Relaxed structures: YCu

In YCu, a fraction x of the Y atoms was replaced by Sc. Every composition used one cell of 8 atoms with 4 of these sites, and the atoms and the lattice relaxed.

YScCu2 (P4/mmm), relaxed in PBE:
{"group": "P4/mmm", "cell": {"a": 4.769, "c": 3.383}, "sites": [["Cu", "2e", 0, 0.5, 0.5], ["Sc", "1a", 0, 0, 0], ["Y", "1c", 0.5, 0.5, 0]]}
